Relaxed structures: YPtCd

One point defect at a time was put into YPtCd: Cd vacancy; Pt-on-Cd antisite; C interstitial. The perfect cell has 27 atoms. Its lattice was held, and the atoms relaxed.

A neutral Cd vacancy in YPtCd (I4mm), 27-atom cell, relaxed in PBEsol (VASP):
{"group": "I4mm", "cell": {"a": 10.962, "c": 9.179}, "sites": [["Cd", "8c", 0.1481, 0.1481, 0.1713], ["Cd", "8d", 0, 0.3405, 0.6771], ["Pt", "2a", 0, 0, 0.3625], ["Pt", "8c", 0.1868, 0.1868, 0.8339], ["Pt", "8d", 0, 0.332, 0.3474], ["Y", "2a", 0, 0, 0.8695], ["Y", "8c", 0.1633, 0.1633, 0.5044], ["Y", "8d", 0, 0.3299, 0.9897]]}

A neutral Pt-on-Cd antisite in YPtCd (I4mm), 27-atom cell, relaxed in PBEsol (VASP):
{"group": "I4mm", "cell": {"a": 10.962, "c": 9.179}, "sites": [["Cd", "8c", 0.1644, 0.1644, 0.1711], ["Cd", "8d", 0, 0.3309, 0.6785], ["Pt", "2a", 0, 0, 0.3119], ["Pt", "2a", 0, 0, 0.6452], ["Pt", "8c", 0.1763, 0.1763, 0.8439], ["Pt", "8d", 0, 0.3342, 0.3421], ["Y", "2a", 0, 0, 0.9524], ["Y", "8c", 0.1604, 0.1604, 0.494], ["Y", "8d", 0, 0.335, 0.9931]]}

A neutral C interstitial in YPtCd (I4mm), 27-atom cell, relaxed in PBEsol (VASP):
{"group": "Imm2", "cell": {"a": 10.962, "b": 10.962, "c": 9.179}, "sites": [["C", "2a", 0, 0, 0.4975], ["Cd", "2b", 0, 0.5, 0.3477], ["Cd", "4c", 0.1644, 0, 0.8512], ["Cd", "4d", 0, 0.1802, 0.3422], ["Cd", "8e", 0.1618, 0.327, 0.8461], ["Pt", "2b", 0, 0.5, 0.015], ["Pt", "4c", 0.1845, 0, 0.4812], ["Pt", "4d", 0, 0.1671, 0.0179], ["Pt", "8e", 0.1664, 0.3367, 0.5156], ["Y", "2b", 0, 0.5, 0.6658], ["Y", "4c", 0.1686, 0, 0.1651], ["Y", "4d", 0, 0.1673, 0.6599], ["Y", "8e", 0.1687, 0.335, 0.1618]]}
